Crystal record: TaV2Ge6 (C222)

TaV2Ge6 was modelled from TaNb2Ge6 (C222) by replacing Nb by V.

r2SCAN: meta-GGA DFT, gave the structure
PBEsol: plane-wave DFT, relaxed for itself

Computing times, on virtual CPUs of a shared AMD EPYC server
Method | k-points | One run
r2SCAN | 7×7×5 | 74 s on 1 CPU
PBEsol | 7×7×5 | 50 s on 1 CPU
r2SCAN+SOC | 7×7×5 | 98 s on 2 CPUs
HSE06 | 7×7×5 | 81 s on 6 CPUs
PBEsol+DMFT (w2dynamics) | 8×8×6 | not given
One run is the wall time to compute the 9-atom cell from scratch, at fixed geometry with those k-points, plus any analysis of its bands, orbitals and charges, which differs between methods. DMFT's k-points and times are for primitive cells, which can have fewer atoms, and one run covers its bands and all the iterations of its loop.

The resistivity is only the part that phonons cause in a perfect, ordered crystal, by the Boltzmann equation with harmonic phonons and no thermal expansion. In tests, half of 74 compounds measured 1.1 to 2 times r2SCAN's value, or 1.2 to 2.1 times PBEsol's, in part from their defects. A quarter measured more, carbides often several times as much, and a few about a third less than was computed. Spin-orbit coupling is left out, and can matter with Ta: in tests with Ta, W, Re, Ir and Pt, leaving it out put the resistivity 4 to 36% low. The mean over directions is the inverse of the mean conductivity, and is near a polycrystal's value.

The crystal is orthorhombic (C222). Its primitive cell in fractional coordinates:
a, b, c = 4.845, 4.845, 6.622 Å; α, β, γ = 90°, 90°, 119.65°
Ge 0.6645 0.3355 0
Ge 0.3355 0.6645 0
Ge 0.8304 0.6589 0.3393
Ge 0.1696 0.3411 0.3393
Ge 0.6589 0.8304 0.6607
Ge 0.3411 0.1696 0.6607
V 0 0.5 0.6701
V 0.5 0 0.3299
Ta 0 0 0

At 0 K, r2SCAN finds no imaginary vibration in a supercell of 72 atoms.

Property | Method and value
Formation energy (eV/atom) | r2SCAN gives −0.140, PBEsol gives −0.275
Volume per atom (Å³) | r2SCAN gives 15.01, PBEsol gives 14.80
Resistivity from phonons at 300 K (mean over directions), in μΩ cm | r2SCAN gives 74.1, PBEsol gives 65.7
Bulk modulus (GPa) | PBEsol gives 155

It has no band gap in r2SCAN, and the states at the Fermi level are mainly V d. It has none in HSE06 either. Dynamical mean-field theory (PBEsol+DMFT in w2dynamics; U = 4.9 eV and J = 0.64 eV on V d) describes the paramagnet at 600 K. Such results depend on U and J. The paramagnet is a Fermi liquid. It has a mass enhancement of 1.2 and no large unscreened d moment.